Relaxed structures: Zn4SnGeO8

In Zn4SnGeO8, one Zn atom in 8 was replaced by Sb or Bi. All runs used one cell of 28 atoms, in which the atoms and the lattice relaxed.

Zn4SnGeO8 (I-4m2), relaxed in PBEsol (VASP):
{"group": "I-4m2", "cell": {"a": 6.015, "c": 8.504}, "sites": [["Ge", "2c", 0, 0.5, 0.25], ["O", "8i", 0, 0.2543, 0.1271], ["O", "8i", 0, 0.2665, 0.6333], ["Sn", "2b", 0, 0, 0.5], ["Zn", "8i", 0, 0.2498, 0.8751]]}

Sb substituting for Zn in Zn4SnGeO8 (I-4m2), 1 in 8, relaxed in PBEsol (VASP):
28
Lattice="-0.1506 4.2534 -4.2534 0 4.2804 4.2804 8.9868 -0.1478 0.1478" pbc="T T T"
Zn 1.052 3.225 -3.225
O 3.165 3.09 -3.09
Zn 7.769 5.169 -3.056
O 7.859 3.043 -3.043
O 5.579 5.26 -2.93
Ge 6.954 1.933 -1.933
O 3.166 1.162 -1.162
O 1.022 3.14 -1.151
Zn 1.091 1.059 -1.059
O 2.948 5.396 -1.116
Zn 3.054 3.219 -1.03
O 7.546 5.249 -0.969
O 5.579 7.211 -0.98
O 7.967 0.869 -0.869
O 5.908 2.904 -0.881
Zn 7.769 7.336 -0.889
Sb 5.41 5.117 -0.837
Sn 4.453 0.031 -0.031
Sn 8.87 4.144 0.136
O 1.07 1.103 1.071
O 3.212 3.214 1.067
Zn 3.054 5.31 1.061
O 1.022 5.431 1.14
Zn 5.771 3.08 1.201
O 7.829 2.953 1.327
O 5.908 5.161 1.377
Ge 2.104 2.189 2.092
O 1.07 3.209 3.177

Sb substituting for Zn in Zn4SnGeO8 (I-4m2), 1 in 8, relaxed in r2SCAN (VASP):
28
Lattice="-0.1625 4.244 -4.244 0 4.2693 4.2693 9.0782 -0.1584 0.1584" pbc="T T T"
Zn 1.065 3.224 -3.224
O 3.191 3.1 -3.1
O 7.93 3.019 -3.019
Zn 7.847 5.136 -3.036
O 5.633 5.228 -2.902
Ge 7.032 1.915 -1.915
O 3.186 1.162 -1.162
O 1.014 3.138 -1.153
Zn 1.098 1.06 -1.06
O 2.916 5.382 -1.113
Zn 3.055 3.226 -1.035
O 5.633 7.171 -0.959
O 8.046 0.86 -0.86
O 6.002 2.882 -0.856
O 7.604 5.212 -0.943
Zn 7.847 7.305 -0.867
Sb 5.479 5.092 -0.823
Sn 4.503 0.042 -0.042
Sn 8.96 4.128 0.142
Zn 3.055 5.305 1.044
O 1.067 1.101 1.071
O 3.176 3.21 1.06
O 1.014 5.422 1.132
Zn 5.893 3.054 1.215
O 7.937 2.933 1.336
O 6.002 5.125 1.387
Ge 2.103 2.183 2.087
O 1.067 3.198 3.169

Bi substituting for Zn in Zn4SnGeO8 (I-4m2), 1 in 8, relaxed in PBEsol (VASP):
28
Lattice="-0.1074 4.2896 -4.2896 0 4.2806 4.2806 9.0236 -0.1056 0.1056" pbc="T T T"
Zn 1.082 3.248 -3.248
O 3.244 3.1 -3.1
O 7.899 3.095 -3.095
Zn 7.854 5.235 -3.134
Ge 6.981 1.983 -1.983
O 3.191 1.161 -1.161
O 1.047 3.149 -1.177
Zn 1.082 1.064 -1.064
O 7.715 5.344 -1.063
O 2.981 5.407 -1.127
Zn 3.055 3.195 -1.034
Zn 7.854 7.415 -0.954
O 8.013 0.925 -0.925
O 5.915 2.931 -0.929
Bi 5.41 5.208 -0.927
Sn 4.446 0.037 -0.037
Sn 8.94 4.206 0.075
O 3.208 3.231 1.05
O 1.097 1.088 1.064
O 5.766 1.068 1.144
Zn 5.877 3.135 1.146
Zn 3.055 5.315 1.085
O 1.047 5.458 1.131
O 7.906 3.005 1.276
O 5.915 5.209 1.35
Ge 2.111 2.189 2.092
O 5.766 3.136 3.213
O 1.097 3.216 3.193

Bi substituting for Zn in Zn4SnGeO8 (I-4m2), 1 in 8, relaxed in r2SCAN (VASP):
28
Lattice="-0.1077 4.2915 -4.2915 0 4.2846 4.2846 9.0418 -0.1056 0.1056" pbc="T T T"
Zn 1.079 3.245 -3.245
O 3.256 3.113 -3.113
O 7.911 3.093 -3.093
Zn 7.87 5.242 -3.137
Ge 6.998 1.985 -1.985
O 3.196 1.157 -1.157
O 1.05 3.151 -1.172
Zn 1.089 1.061 -1.061
O 7.735 5.34 -1.056
O 2.97 5.414 -1.129
Zn 3.062 3.194 -1.039
Zn 7.87 7.421 -0.957
O 8.028 0.93 -0.93
O 5.941 2.93 -0.929
Bi 5.426 5.213 -0.928
Sn 4.46 0.041 -0.041
Sn 8.967 4.21 0.075
O 1.096 1.09 1.071
O 5.77 1.067 1.148
Zn 5.897 3.138 1.146
O 3.189 3.231 1.054
Zn 3.062 5.323 1.09
O 1.05 5.457 1.133
O 7.929 3.014 1.27
O 5.941 5.213 1.355
Ge 2.108 2.189 2.096
O 5.77 3.136 3.218
O 1.096 3.213 3.195
